Crystal record: InNiSn (P4/nmm)

This crystal was derived from CuNiSn (P4/nmm) by replacing Cu by In.

Our DFT code relaxed the cell in r2SCAN, with our DFT code's soft PAW datasets, plane waves to 500 eV, Gaussian smearing of 0.1 eV. A copy was also relaxed with PBEsol (our DFT code).

Computing times, on virtual CPUs of a shared AMD EPYC server
Method | k-points | One run
r2SCAN (our DFT code) | 10×10×7 | 64 s on 1 CPU
PBEsol (our DFT code) | 10×10×7 | 45 s on 1 CPU
MS-B86bl (VASP) | 10×10×7 | not given
SCAN (VASP) | 10×10×7 | not given
HSE06 (our DFT code) | 8×8×6 | 87 s on 6 CPUs
One run is the wall time to compute the 6-atom cell from scratch, at fixed geometry with those k-points, plus any analysis of its bands, orbitals and charges, which differs between methods.

The properties listed below are for a state with no moment on Ni. The plasma energy is the unscreened one, from the bands' slopes on the Fermi surface, which was sampled on a fine grid of its own, and not on the k-mesh. It is not the plasmon's energy, which is shifted by transitions between bands. Among metals that have been measured, Drude fits to optical data mostly come within 10% of such values for simple and noble metals. They are up to about 40% lower for transition metals and their compounds, and lower still for strongly correlated ones. The mean over directions is a root mean square. The resistivity is only the part that phonons cause in a perfect, ordered crystal, by the Boltzmann equation with harmonic phonons and no thermal expansion. In tests, half of 74 compounds measured 1.1 to 2 times r2SCAN's value, or 1.2 to 2.1 times PBEsol's, in part from their defects. A quarter measured more, carbides often several times as much, and a few about a third less than was computed. The mean over directions is the inverse of the mean conductivity, and is near a polycrystal's value.

Property | r2SCAN | PBEsol
Formation energy (eV/atom) | −0.113 | −0.155
Volume per atom (Å³) | 19.38 | 19.05
Resistivity from phonons at 300 K (mean over directions), in μΩ cm | 16.1 | 16.1
Drude plasma energy (mean over directions), in eV | 5.44 | 5.49

It has no band gap in r2SCAN. It has none in HSE06 either.

At 0 K, r2SCAN finds no imaginary vibration in a supercell of 192 atoms.

{"space_group": "P4/nmm (No. 129, origin choice 1)", "abc_angstrom": [4.384, 4.384, 6.05], "angles": [90, 90, 90], "sites": [["Ni", "2a", 0, 0, 0], ["In", "2c", 0.5, 0, 0.2688], ["Sn", "2c", 0, 0.5, 0.2548]]}